Ba4CdTe5 (I4/mmm)

Ba4CdTe5 was built from Ba4SrTe5 (I4/mmm) by replacing Sr by Cd.

How was it computed?
Our DFT code relaxed the cell in HSE06, with our DFT code's soft PAW datasets, plane waves to 420 eV, Gaussian smearing of 0.02 eV, and energies, forces and stresses corrected to twice the k-points along each axis by r2SCAN's change. A copy was also relaxed with r2SCAN (our DFT code) and the machine-learned potential PET-OMat-S.

Computing times, on virtual CPUs of a shared AMD EPYC server
Method | k-points | One run
HSE06 (our DFT code) | 3×3×3 | 82 s on 2 CPUs
r2SCAN (our DFT code) | 5×5×5 | 1.7 min on 1 CPU
rSCAN (VASP) | 5×5×5 | not given
DD-RSH-CAM (our DFT code) | 3×3×3 | 83 s on 2 CPUs
PET-OMat-S | n/a | under 1 s on 1 CPU
One run is the wall time to compute the 10-atom cell from scratch, at fixed geometry with those k-points, plus any analysis of its bands, orbitals and charges, which differs between methods. One run of DD-RSH-CAM (our DFT code) leaves out the run for its permittivity. Semilocal runs correct the energies, forces and stresses of HSE06 (our DFT code) for a coarse k-mesh, and a single run's time leaves them out.

A machine-learned potential finds that this structure, once disturbed, distorts and gains at least 46 meV per atom. Spin-orbit coupling is left out of the properties listed below, though the crystal holds Te. The HSE06 k-mesh is coarse, which can put its gap about 0.05 eV off.

Where are the atoms?
The crystal is tetragonal (I4/mmm). Its primitive cell in POSCAR format:
Ba4CdTe5
1.0
0 -4.9145 0
-4.9145 0 0
2.4572 -2.4572 -16.9945
Cd Te Ba
1 5 4
Direct
0 0 0
0.5 0.5 0
0.0901 0.9099 0.8198
0.9099 0.0901 0.1802
0.3004 0.6996 0.3993
0.6996 0.3004 0.6007
0.1969 0.8031 0.6061
0.8031 0.1969 0.3939
0.4044 0.5956 0.1911
0.5956 0.4044 0.8089

What does the calculation predict?
Property | Method and value
Band gap (eV) | HSE06 gives 1.34, r2SCAN gives 1.09
Formation energy (eV/atom) | HSE06 gives −1.636, r2SCAN gives −1.690, PET-OMat-S gives −1.415
Volume per atom (Å³) | HSE06 gives 41.05, r2SCAN gives 41.36, PET-OMat-S gives 42.13
Bulk modulus (GPa) | PET-OMat-S gives 28

In HSE06 the gap is indirect. vdW-DF2 typically makes a semiconductor's gap 1.0 eV too narrow. VdW-DF2 in the program VASP disagrees on the band gap, giving 0.30 eV. BLYP in the program VASP disagrees on the band gap, giving 0.74 eV.

What is known of its stability?
At 0 K, HSE06 finds it unstable, with imaginary vibration at the zone centre (down to 87i cm⁻¹).